Monoclinic HgZn3Te3Se from first principles

HgZn3Te3Se was modelled from HgZn3S4 (Cm; itself made from ZnS by substitution) by replacing S by Se, then replacing 75% of the Se by Te in an ordered pattern.

The geometry is from r2SCAN (VASP, 450 eV cutoff) under symmetry constraints. Values from PBEsol (VASP) and the machine-learned potential PET-MAD-S 1.6 follow a separate relaxation.

Computing times, on virtual CPUs of a shared server
Method | k-points | One run
r2SCAN (VASP) | 7×4×7 | not given
r2SCAN (GPAW) | 7×4×7 | 10 min on 8 CPUs
PBEsol (VASP) | 7×4×7 | not given
PET-MAD-S 1.6 | n/a | under 1 s on 1 CPU
One run is the wall time to compute the 8-atom cell from scratch, at fixed geometry with those k-points, plus any analysis of its bands, orbitals and charges, which differs between methods.

Spin-orbit coupling is left out of the properties listed below, though the crystal holds Hg and Te.

data_HgZn3Te3Se
_symmetry_space_group_name_H-M 'Cm'
_symmetry_Int_Tables_number 8
_cell_length_a 16.077
_cell_length_b 4.306
_cell_length_c 7.484
_cell_angle_alpha 90
_cell_angle_beta 117.61
_cell_angle_gamma 90
loop_
_atom_site_label
_atom_site_fract_x
_atom_site_fract_y
_atom_site_fract_z
Te1 0.2998 0 0.9691
Se1 0.5629 0 0.884
Te2 0.8188 0 0.4812
Te3 0.0721 0 0.4176
Zn1 0.7377 0 0.0753
Zn2 0.0078 0 0.6841
Zn3 0.2558 0 0.584
Hg1 0.495 0 0.1548

At 0 K, PET-MAD-S 1.6 finds no imaginary vibration in a supercell of 16 atoms. Its r2SCAN energy of mixing from HgZn3Se4 and HgZn3Te4 in the Cm structure is +14 meV/atom.

Property | r2SCAN | PBEsol | PET-MAD-S 1.6
Band gap (eV) | 0.74 | 0.32 | n/a
Formation energy (eV/atom) | −0.494 | −0.357 | −0.521
Volume per atom (Å³) | 28.69 | 28.07 | 28.69
Bulk modulus (GPa) | n/a | n/a | 47
Harmonic-mean electron mass (m_e) | 0.084 | 0.047 | n/a
Harmonic-mean hole mass (m_e) | 0.22 | 0.13 | n/a

In r2SCAN the gap is direct; the valence edge is mainly Te p; the conduction edge is mainly Zn s, Hg s and Te s.